Relaxed structures: VZn3

Biaxial strain was applied to VZn3 in the (001) plane. Positive strain is tensile. The atoms and the rest of the lattice relaxed, so that the only stress is the imposed one.

VZn3 (Pm-3m), relaxed in WC (SIESTA):
{"group": "Pm-3m", "cell": {"a": 3.751}, "sites": [["V", "1a", 0, 0, 0], ["Zn", "3c", 0, 0.5, 0.5]]}

VZn3 (Pm-3m), -1.5% biaxial strain in the (001) plane, relaxed in PBE (our DFT code):
{"group": "P4/mmm", "cell": {"a": 3.767, "c": 3.879}, "sites": [["V", "1a", 0, 0, 0], ["Zn", "1c", 0.5, 0.5, 0], ["Zn", "2e", 0, 0.5, 0.5]]}

VZn3 (Pm-3m), -1.5% biaxial strain in the (001) plane, relaxed in LDA (VASP):
{"group": "P4/mmm", "cell": {"a": 3.667, "c": 3.777}, "sites": [["V", "1a", 0, 0, 0], ["Zn", "1c", 0.5, 0.5, 0], ["Zn", "2e", 0, 0.5, 0.5]]}

VZn3 (Pm-3m), -1.5% biaxial strain in the (001) plane, relaxed in WC (SIESTA):
{"group": "P4/mmm", "cell": {"a": 3.694, "c": 3.801}, "sites": [["V", "1a", 0, 0, 0], ["Zn", "1c", 0.5, 0.5, 0], ["Zn", "2e", 0, 0.5, 0.5]]}

VZn3 (Pm-3m), -3% biaxial strain in the (001) plane, relaxed in PBE (our DFT code):
{"group": "P4/mmm", "cell": {"a": 3.709, "c": 3.928}, "sites": [["V", "1a", 0, 0, 0], ["Zn", "1c", 0.5, 0.5, 0], ["Zn", "2e", 0, 0.5, 0.5]]}

VZn3 (Pm-3m), -3% biaxial strain in the (001) plane, relaxed in LDA (VASP):
{"group": "P4/mmm", "cell": {"a": 3.611, "c": 3.828}, "sites": [["V", "1a", 0, 0, 0], ["Zn", "1c", 0.5, 0.5, 0], ["Zn", "2e", 0, 0.5, 0.5]]}

VZn3 (Pm-3m), -3% biaxial strain in the (001) plane, relaxed in WC (SIESTA):
{"group": "P4/mmm", "cell": {"a": 3.637, "c": 3.852}, "sites": [["V", "1a", 0, 0, 0], ["Zn", "1c", 0.5, 0.5, 0], ["Zn", "2e", 0, 0.5, 0.5]]}

VZn3 (Pm-3m), -4.5% biaxial strain in the (001) plane, relaxed in PBE (our DFT code):
{"group": "P4/mmm", "cell": {"a": 3.652, "c": 3.978}, "sites": [["V", "1a", 0, 0, 0], ["Zn", "1c", 0.5, 0.5, 0], ["Zn", "2e", 0, 0.5, 0.5]]}

VZn3 (Pm-3m), -4.5% biaxial strain in the (001) plane, relaxed in LDA (VASP):
{"group": "P4/mmm", "cell": {"a": 3.555, "c": 3.879}, "sites": [["V", "1a", 0, 0, 0], ["Zn", "1c", 0.5, 0.5, 0], ["Zn", "2e", 0, 0.5, 0.5]]}

VZn3 (Pm-3m), -4.5% biaxial strain in the (001) plane, relaxed in r2SCAN (our DFT code):
{"group": "P4/mmm", "cell": {"a": 3.61, "c": 3.933}, "sites": [["V", "1a", 0, 0, 0], ["Zn", "1c", 0.5, 0.5, 0], ["Zn", "2e", 0, 0.5, 0.5]]}

VZn3 (Pm-3m), -4.5% biaxial strain in the (001) plane, relaxed in WC (SIESTA):
{"group": "P4/mmm", "cell": {"a": 3.581, "c": 3.902}, "sites": [["V", "1a", 0, 0, 0], ["Zn", "1c", 0.5, 0.5, 0], ["Zn", "2e", 0, 0.5, 0.5]]}

VZn3 (Pm-3m), -4.5% biaxial strain in the (001) plane, other dimensions held, relaxed in PBE (our DFT code):
{"group": "P4/mmm", "cell": {"a": 3.652, "c": 3.824}, "sites": [["V", "1a", 0, 0, 0], ["Zn", "1c", 0.5, 0.5, 0], ["Zn", "2e", 0, 0.5, 0.5]]}

VZn3 (Pm-3m), -4.5% biaxial strain in the (001) plane, other dimensions held, relaxed in LDA (VASP):
{"group": "P4/mmm", "cell": {"a": 3.555, "c": 3.723}, "sites": [["V", "1a", 0, 0, 0], ["Zn", "1c", 0.5, 0.5, 0], ["Zn", "2e", 0, 0.5, 0.5]]}

VZn3 (Pm-3m), -4.5% biaxial strain in the (001) plane, other dimensions held, relaxed in WC (SIESTA):
{"group": "P4/mmm", "cell": {"a": 3.581, "c": 3.75}, "sites": [["V", "1a", 0, 0, 0], ["Zn", "1c", 0.5, 0.5, 0], ["Zn", "2e", 0, 0.5, 0.5]]}
